Relaxed structures: Rb2WCl6

Films of Rb2WCl6 with (111) faces were cut to different thicknesses. Each has the bulk's composition, and bare surfaces. The in-plane lattice was held at the bulk's, and all atoms relaxed.

Rb2WCl6 (Fm-3m), relaxed in PBEsol (GPAW):
{"group": "Fm-3m", "cell": {"a": 9.816}, "sites": [["Cl", "24e", 0, 0, 0.2405], ["Rb", "8c", 0.25, 0.25, 0.25], ["W", "4a", 0, 0, 0]]}
